Lu4Si3GeO14 (R-3m)

This crystal was modelled from Sc2Si2O7 (Fd-3m) by replacing 25% of the Si by Ge in an ordered pattern, then replacing Sc by Lu.

Method
We optimised the atoms and lattice with plane-wave HSE06 in VASP, keeping the symmetry. We then ran MS-B86bl (VASP) on the result. For comparison we relaxed it with r2SCAN (VASP) and the machine-learned potential MACE-MPA-0.

Computing times, on virtual CPUs of a shared Intel Xeon server
Method | k-points | One run
HSE06 (VASP) | 2×2×2 | 7.6 min on 16 CPUs
r2SCAN (VASP) | 4×4×4 | 4.6 min on 4 CPUs
MS-B86bl (VASP) | 4×4×4 | 8.3 min on 2 CPUs
mBJ (VASP) | 4×4×4 | 9.8 min on 2 CPUs
B1WC (VASP) | 2×2×2 | 4.9 min on 16 CPUs
MACE-MPA-0 | n/a | under 1 s on 1 CPU
One run is the wall time to compute the 22-atom cell from scratch, at fixed geometry with those k-points, plus any analysis of its bands, orbitals and charges, which differs between methods. Semilocal runs correct the energies, forces and stresses of HSE06 (VASP) for a coarse k-mesh, and a single run's time leaves them out.

Optical values are for the mean permittivity over polarisations, from direct transitions, broadened by 0.1 eV or more, and lack excitons, local fields and phonons. They have a k-mesh of their own (6×6×6), which can leave them a few per cent off. For HSE06 they come from its own bands, often on a coarser mesh. The onset of absorption is not the band gap. In tests on known crystals, it was typically 23% too low in PBEsol and 8% too low in r2SCAN, but 9% too high with the hybrid HSE06. In tests on transparent crystals, the index at 589 nm was typically 11% too high in PBEsol and 6% too high in r2SCAN, and 3 or 4% off with the hybrid HSE06. MS-B86bl is a meta-GGA “made simple”, meant for molecules on metals. MS-B86bl typically makes a semiconductor's gap 0.8 eV too narrow. The HSE06 k-mesh is coarse, which can put its gap about 0.1 eV off.

Structure
The crystal is trigonal, R-3m (No. 166, hexagonal axes), with a = 6.784 Å, c = 16.655 Å. Its sites are O 6c (0, 0, 0.1246), 18h (0.0601, 0.5300, 0.1061), 18h (0.4061, 0.2031, 0.0214); Ge 3b (0, 0, 1/2); Si 9e (0, 1/2, 0); Lu 3a (0, 0, 0), 9d (0, 1/2, 1/2). Lu has 8 O at 2.07 to 2.46 Å; Si has 6 O at 1.80 to 1.82 Å; Ge has 6 O at 1.90 Å.

Properties
Band gap (eV): HSE06 gives 6.35, r2SCAN gives 5.07, MS-B86bl gives 4.80
Formation energy (eV/atom): HSE06 gives −3.122, r2SCAN gives −3.269, MACE-MPA-0 gives −3.184
Volume per atom (Å³): HSE06 gives 10.06, r2SCAN gives 10.07, MACE-MPA-0 gives 10.18
Onset of strong absorption (10 per μm), in eV: HSE06 gives 7.58, r2SCAN gives 6.26, MS-B86bl gives 6.03
Reflectance at 589 nm (%): HSE06 gives 9.4, r2SCAN gives 11.0, MS-B86bl gives 11.6
Refractive index at 589 nm: HSE06 gives 1.88, r2SCAN gives 1.99, MS-B86bl gives 2.04

In HSE06 the gap is indirect.

Stability
At 0 K, MACE-MPA-0 finds it unstable, with imaginary vibration at the zone centre (down to 29i cm⁻¹).